Relaxed structures: AgAlO2

In AgAlO2, one Ag atom in 8 was replaced by Na or Ir. All runs used one cell of 32 atoms, in which the atoms and the lattice relaxed.

AgAlO2 (Pna21), relaxed in r2SCAN+SOC:
{"group": "Pna2_1", "cell": {"a": 5.397, "b": 6.966, "c": 5.414}, "sites": [["Ag", "4a", 0.053, 0.1344, 0.0037], ["Al", "4a", 0.0641, 0.6246, 0.0036], ["O", "4a", 0.0314, 0.5686, 0.3186], ["O", "4a", 0.1223, 0.1737, 0.4389]]}

AgAlO2 (Pna21), relaxed in HSE12:
{"group": "Pna2_1", "cell": {"a": 5.441, "b": 6.965, "c": 5.39}, "sites": [["Ag", "4a", 0.0568, 0.8717, 0.4982], ["Al", "4a", 0.0603, 0.3752, 0.4958], ["O", "4a", 0.0307, 0.4296, 0.1792], ["O", "4a", 0.13, 0.8227, 0.062]]}

Na substituting for Ag in AgAlO2 (Pna21), 1 in 8, relaxed in HSE06:
32
Lattice="5.4529 -0.0006 5.3816 -5.4517 0.0028 5.3802 -5.4501 -6.9728 -0.002" pbc="T T T"
O -4.744 -5.746 2.288
O -2.024 -4.718 2.354
Al -3.067 -6.099 2.709
Al -5.77 -4.372 2.7
Ag -3.029 -2.592 2.69
Ag -0.295 -0.886 2.705
O -8.379 -6.457 4.448
O -2.889 -6.469 4.423
O -5.596 -3.98 4.408
O -0.183 -4.008 4.447
O 2.014 -2.252 5.034
O -3.445 -2.223 5.043
O -0.705 -1.23 5.04
Na 0.376 -6.1 5.329
Ag -5.126 -6.073 5.426
Ag -7.812 -4.355 5.381
Ag -2.456 -4.337 5.377
Al -5.132 -2.602 5.401
Al 0.324 -2.625 5.392
Al -2.389 -0.856 5.402
Al 3.053 -0.874 5.403
O -5.282 -3.001 7.111
O 0.171 -2.999 7.104
O -2.559 -0.49 7.113
O 2.883 -0.491 7.115
O -2.009 -4.738 7.73
O -4.761 -5.752 7.79
Al -3.06 -6.105 8.111
Al -5.79 -4.351 8.113
Ag -3.021 -2.606 8.066
Ag -0.329 -0.934 8.083
O -0.701 -1.207 10.444

Na substituting for Ag in AgAlO2 (Pna21), 1 in 8, relaxed in PBEsol:
32
Lattice="5.3898 0.0017 5.4009 -5.3896 0.009 5.4006 -5.3851 -6.9027 -0.007" pbc="T T T"
O -4.762 -5.743 2.28
O -2.081 -4.612 2.351
Al -3.074 -6.037 2.712
Al -5.737 -4.327 2.696
Ag -2.984 -2.49 2.728
Ag -0.284 -0.95 2.735
O -2.865 -6.401 4.43
O -5.524 -3.942 4.406
O -8.288 -6.369 4.454
O -0.227 -3.971 4.463
O 2.056 -2.295 5.032
O -3.337 -2.222 5.054
O -0.614 -1.15 5.05
Na 0.365 -6.017 5.351
Ag -7.66 -4.363 5.429
Ag -2.486 -4.336 5.397
Al -5.036 -2.574 5.412
Al 0.35 -2.602 5.395
Al 3.04 -0.875 5.412
Al -2.311 -0.823 5.413
Ag -5.055 -5.934 5.499
O -5.199 -2.966 7.129
O 0.197 -2.97 7.114
O -2.507 -0.467 7.129
O 2.858 -0.478 7.126
O -2.055 -4.631 7.734
O -4.784 -5.738 7.832
Al -3.06 -6.036 8.128
Al -5.769 -4.292 8.142
Ag -2.969 -2.503 8.11
Ag -0.323 -1.002 8.139
O -0.641 -1.154 10.469

Na substituting for Ag in AgAlO2 (Pna21), 1 in 8, relaxed in r2SCAN:
32
Lattice="5.4104 -0.002 5.3773 -5.4147 0.0082 5.3815 -5.406 -6.9667 -0.0018" pbc="T T T"
O -4.733 -5.758 2.28
O -2.035 -4.7 2.351
Al -3.056 -6.096 2.705
Al -5.736 -4.369 2.694
Ag -2.98 -2.567 2.696
Ag -0.277 -0.919 2.712
O -2.868 -6.465 4.417
O -8.317 -6.445 4.45
O -5.548 -3.968 4.399
O -0.193 -4.005 4.446
O 2.019 -2.263 5.028
O -3.399 -2.222 5.044
O -0.676 -1.212 5.043
Na 0.363 -6.088 5.322
Ag -5.107 -6.038 5.436
Ag -7.753 -4.354 5.385
Ag -2.484 -4.347 5.369
Al -5.086 -2.595 5.4
Al 0.329 -2.626 5.386
Al 3.036 -0.871 5.399
Al -2.36 -0.845 5.402
O -5.239 -3.005 7.106
O 0.177 -3.003 7.096
O -2.537 -0.479 7.111
O 2.857 -0.482 7.108
O -2.021 -4.718 7.724
O -4.756 -5.76 7.799
Al -3.05 -6.098 8.109
Al -5.762 -4.343 8.115
Ag -2.974 -2.578 8.067
Ag -0.309 -0.962 8.081
O -0.68 -1.189 10.446

Na substituting for Ag in AgAlO2 (Pna21), 1 in 8, relaxed in r2SCAN+SOC:
32
Lattice="5.4113 -0.0029 5.3783 -5.4143 0.0082 5.3812 -5.4058 -6.9644 -0.0018" pbc="T T T"
O -4.733 -5.757 2.281
O -2.034 -4.698 2.352
Al -3.055 -6.094 2.706
Al -5.735 -4.367 2.694
Ag -2.98 -2.564 2.695
Ag -0.279 -0.919 2.712
O -2.866 -6.463 4.418
O -8.316 -6.442 4.45
O -5.548 -3.967 4.398
O -0.193 -4.004 4.447
O 2.02 -2.263 5.028
O -3.398 -2.222 5.043
O -0.675 -1.211 5.043
Na 0.364 -6.086 5.323
Ag -5.105 -6.035 5.437
Ag -7.751 -4.354 5.386
Ag -2.483 -4.346 5.373
Al -5.085 -2.594 5.399
Al 0.33 -2.626 5.386
Al 3.037 -0.872 5.399
Al -2.359 -0.845 5.402
O -5.238 -3.004 7.105
O 0.178 -3.003 7.096
O -2.537 -0.48 7.111
O 2.857 -0.483 7.108
O -2.019 -4.718 7.725
O -4.755 -5.759 7.8
Al -3.05 -6.097 8.11
Al -5.761 -4.342 8.115
Ag -2.973 -2.578 8.066
Ag -0.308 -0.964 8.082
O -0.678 -1.19 10.446

Na substituting for Ag in AgAlO2 (Pna21), 1 in 8, relaxed in HSE12:
32
Lattice="5.442 0 5.3649 -5.4428 0.0036 5.3655 -5.4401 -6.9609 -0.0019" pbc="T T T"
O -4.732 -5.733 2.282
O -2.016 -4.713 2.346
Al -3.059 -6.089 2.7
Al -5.759 -4.364 2.692
Ag -3.027 -2.594 2.683
Ag -0.299 -0.879 2.694
O -2.885 -6.458 4.41
O -8.363 -6.446 4.437
O -5.588 -3.973 4.398
O -0.181 -4.001 4.434
O -3.442 -2.219 5.029
O 2.007 -2.244 5.02
O -0.708 -1.23 5.024
Na 0.377 -6.091 5.312
Ag -5.116 -6.067 5.406
Ag -7.803 -4.343 5.364
Ag -2.444 -4.327 5.357
Al -5.124 -2.597 5.386
Al 0.321 -2.618 5.377
Al -2.388 -0.856 5.387
Al 3.046 -0.871 5.388
O -5.273 -2.994 7.092
O 0.169 -2.99 7.086
O -2.557 -0.49 7.094
O 2.876 -0.491 7.096
O -2.005 -4.73 7.706
O -4.75 -5.739 7.764
Ag -3.021 -2.605 8.045
Al -3.054 -6.094 8.086
Al -5.777 -4.344 8.089
Ag -0.333 -0.924 8.059
O -0.703 -1.205 10.414

Ir substituting for Ag in AgAlO2 (Pna21), 1 in 8, relaxed in HSE06:
32
Lattice="5.4068 0.0874 5.4039 -5.4293 -0.0395 5.4254 -5.4995 -7.0124 -0.0193" pbc="T T T"
O -2.001 -4.647 2.253
Ag -0.146 -0.666 2.518
Al -2.895 -6.057 2.794
O -4.603 -5.734 2.816
Al -5.748 -4.417 2.842
Ag -3.055 -2.646 2.793
O 0.024 -4.114 4.353
O -8.898 -6.558 4.499
O -2.391 -6.322 4.511
O -5.739 -3.946 4.537
O 1.858 -2.005 5.05
O -0.914 -1.306 4.986
O -3.472 -2.325 5.142
Ag -5.345 -6.28 5.311
Ag -7.947 -4.464 5.372
Al 0.225 -2.633 5.359
Al -5.14 -2.662 5.525
Al -2.566 -0.858 5.464
Al 3.014 -0.79 5.552
Ag -2.439 -4.286 5.71
O 0.05 -3.063 7.069
O -5.328 -2.866 7.249
O -2.551 -0.455 7.174
O -4.602 -5.495 7.295
O 2.84 -0.49 7.264
O -2.008 -4.824 8.006
Al -5.73 -4.376 8.039
Ag -0.222 -0.943 7.964
Al -3.207 -6.102 8.149
Ag -3.016 -2.59 8.187
Ir -5.694 -6.272 10.086
O -0.73 -1.187 10.561

Ir substituting for Ag in AgAlO2 (Pna21), 1 in 8, relaxed in PBEsol:
32
Lattice="5.4006 0.173 5.3911 -5.3986 -0.0813 5.388 -5.5637 -7.0063 -0.0605" pbc="T T T"
O -2.095 -4.569 2.198
Ag -0.034 -0.655 2.465
Al -2.945 -6.017 2.741
O -4.666 -5.756 2.694
Al -5.789 -4.43 2.822
Ag -3.15 -2.604 2.764
O 0.011 -4.067 4.324
O -8.998 -6.55 4.453
O -2.47 -6.23 4.473
O -5.718 -4.028 4.536
O -0.917 -1.262 4.87
O 1.86 -1.965 5.035
O -3.449 -2.347 5.107
Ag -7.926 -4.524 5.292
Al 0.216 -2.579 5.32
Ag -5.484 -6.347 5.369
Al -2.559 -0.859 5.43
Al -5.124 -2.702 5.481
Al 3.004 -0.729 5.537
Ag -2.374 -4.237 5.701
O -0.004 -2.98 7.035
O -2.467 -0.485 7.149
O -4.615 -5.399 7.153
O -5.403 -2.823 7.208
O 2.904 -0.429 7.263
Ag -0.166 -0.895 7.922
O -2.071 -4.737 7.995
Al -5.785 -4.36 7.977
Al -3.267 -6.036 8.079
Ag -3.04 -2.553 8.134
Ir -5.745 -6.226 9.975
O -0.721 -1.155 10.411

Ir substituting for Ag in AgAlO2 (Pna21), 1 in 8, relaxed in r2SCAN:
32
Lattice="5.4025 0.1204 5.3717 -5.4195 -0.0572 5.3877 -5.5249 -7.0411 -0.0317" pbc="T T T"
O -2.022 -4.652 2.227
Ag -0.104 -0.656 2.5
O -4.62 -5.754 2.743
Al -2.914 -6.067 2.761
Al -5.759 -4.441 2.819
Ag -3.083 -2.658 2.768
O 0.021 -4.116 4.33
O -8.927 -6.585 4.465
O -2.444 -6.321 4.485
O -5.721 -3.995 4.52
Ir -0.302 -6.231 4.631
O -0.928 -1.31 4.913
O 1.842 -1.991 5.018
O -3.482 -2.324 5.116
Ag -5.406 -6.337 5.291
Ag -7.953 -4.491 5.312
Al 0.212 -2.625 5.316
Al -2.567 -0.861 5.427
Al -5.146 -2.686 5.489
Al 2.995 -0.774 5.518
Ag -2.441 -4.277 5.659
O 0.02 -3.043 7.024
O -2.514 -0.466 7.137
O -4.602 -5.485 7.218
O -5.359 -2.865 7.213
O 2.856 -0.473 7.232
Ag -0.183 -0.928 7.915
O -2.021 -4.825 7.965
Al -5.744 -4.39 7.982
Al -3.219 -6.104 8.085
Ag -3.006 -2.599 8.118
O -0.749 -1.194 10.455

Ir substituting for Ag in AgAlO2 (Pna21), 1 in 8, relaxed in r2SCAN+SOC:
32
Lattice="5.404 0.1157 5.3734 -5.4222 -0.0606 5.3907 -5.5261 -7.0412 -0.026" pbc="T T T"
O -2.022 -4.653 2.235
Ag -0.107 -0.659 2.51
O -4.622 -5.755 2.74
Al -2.917 -6.069 2.765
Al -5.761 -4.443 2.822
Ag -3.088 -2.657 2.769
O 0.016 -4.119 4.334
O -8.925 -6.589 4.472
O -2.449 -6.329 4.49
O -5.72 -3.999 4.524
Ir -0.3 -6.235 4.641
O -0.926 -1.314 4.917
O 1.843 -2 5.022
O -3.482 -2.328 5.118
Ag -5.408 -6.338 5.298
Ag -7.95 -4.495 5.321
Al 0.212 -2.63 5.321
Al -2.566 -0.865 5.429
Al -5.147 -2.689 5.494
Al 2.994 -0.78 5.52
Ag -2.446 -4.283 5.667
O 0.018 -3.049 7.028
O -2.515 -0.471 7.139
O -4.607 -5.492 7.232
O -5.357 -2.87 7.217
O 2.856 -0.478 7.234
Ag -0.186 -0.934 7.92
O -2.023 -4.83 7.972
Al -5.747 -4.392 7.987
Al -3.219 -6.11 8.093
Ag -3.006 -2.602 8.123
O -0.75 -1.201 10.467

Ir substituting for Ag in AgAlO2 (Pna21), 1 in 8, relaxed in HSE12:
32
Lattice="5.3933 0.0805 5.3885 -5.416 -0.0363 5.4102 -5.4795 -7.0007 -0.0168" pbc="T T T"
O -1.989 -4.646 2.25
Ag -0.156 -0.669 2.517
Al -2.884 -6.051 2.79
O -4.588 -5.724 2.817
Al -5.73 -4.409 2.833
Ag -3.041 -2.647 2.785
O 0.024 -4.11 4.343
O -8.862 -6.546 4.488
O -2.38 -6.318 4.503
O -5.727 -3.934 4.523
Ir -0.256 -6.227 4.658
O 1.856 -2.008 5.034
O -0.908 -1.305 4.977
O -3.462 -2.319 5.126
O -6.119 -1.269 5.149
Ag -5.311 -6.262 5.287
Al 0.227 -2.632 5.345
Ag -7.931 -4.451 5.36
Al -2.558 -0.856 5.448
Al -5.126 -2.655 5.508
Al 3.008 -0.795 5.535
Ag -2.436 -4.282 5.688
O 0.058 -3.062 7.051
O -5.305 -2.865 7.229
O -2.547 -0.454 7.154
O 2.827 -0.496 7.243
O -4.589 -5.495 7.283
Ag -0.228 -0.941 7.937
O -1.999 -4.82 7.978
Al -5.71 -4.369 8.017
Al -3.191 -6.096 8.128
Ag -3.004 -2.589 8.164
